LiSiVO5 (P21/m)

The starting structure is Materials Project mp-754539.

VASP relaxed the atoms and the lattice in PBE+U, with PBE PAW potentials (Li_sv, O, Si, V_pv), a 520 eV cutoff, Gaussian smearing of 0.05 eV, U = 3.25 eV on V d and 5×4×4 k-points along the computed cell's own vectors. r2SCAN was run once at that geometry, with no U, from the same starting spins. The spins are collinear and spin–orbit coupling is left out, so no moment has an orbital part. An atom's moment is the part within a sphere round it, so the atoms' moments needn't add up to the cell's.

Computing times, on virtual CPUs of a shared Intel Xeon server
Method | k-points | Work | Runs | Total CPU time
PBE+U (VASP) | 5×4×4 | 1 cell of 16 atoms, relaxed | 4 | 31 min
r2SCAN (VASP) | 5×4×4 | 1 cell of 16 atoms, fixed geometry | 1 | 31 min
A total includes any relaxation, mostly from another method's geometry, and further runs for band edges, spin states, other properties or references, whose cells and meshes can differ.

The PBE+U formation energy is against the pure elements, each relaxed by the same method but with no U on V. It includes the fitted corrections of Wang et al. (2021) that the Materials Project uses: −0.687 eV for each O and −1.700 eV for each V. In a test on known compounds, such values lay typically 0.05 eV per atom from measured enthalpies, and over 0.18 in one case of ten. It doesn't show whether the crystal is stable against other compounds.

The crystal is monoclinic (P21/m). Its 16-atom cell in POSCAR format:
LiSiVO5
1.0
4.7226 0 0.0145
0 6.2662 0
-0.4326 0 6.3898
Li O Si V
2 10 2 2
Direct
0.5 0 0.5
0.5 0.5 0.5
0.8566 0.25 0.9665
0.7566 0.75 0.6988
0.218 0.4632 0.7326
0.218 0.0368 0.7326
0.7717 0.25 0.5502
0.2283 0.75 0.4498
0.782 0.9632 0.2674
0.782 0.5368 0.2674
0.2434 0.25 0.3012
0.1434 0.75 0.0335
0.0146 0.25 0.7457
0.9854 0.75 0.2543
0.101 0.75 0.7503
0.899 0.25 0.2497

Spin moments in μB, in the same order of atoms:
PBE+U: 0.00 0.00 0.00 0.00 0.00 0.00 0.00 0.00 0.00 0.00 0.00 0.00 0.00 0.00 0.00 0.00
r2SCAN: 0.00 0.00 0.00 0.00 0.00 0.00 0.00 0.00 0.00 0.00 0.00 0.00 0.00 0.00 0.00 0.00

Net spin moment of the 16-atom cell: PBE+U gives 0.00 μB, r2SCAN gives 0.00 μB
Formation energy: PBE+U gives −2.699 eV/atom
Volume: PBE+U gives 11.82 Å³ per atom

In PBE+U the state given has no atom with a moment of 0.1 μB or more, and a gap at the computed k-points. Its spins started with sizes of 3 μB on V. The crystal was first relaxed from a start with parallel spins, and one other pattern of signs was then tried at that geometry. That ended with much the same moments as the first. An order that wasn't tried may lie lower. The relaxation kept the symmetry of the atoms and their starting spins. Any distortions of under 0.02 Å were then averaged out.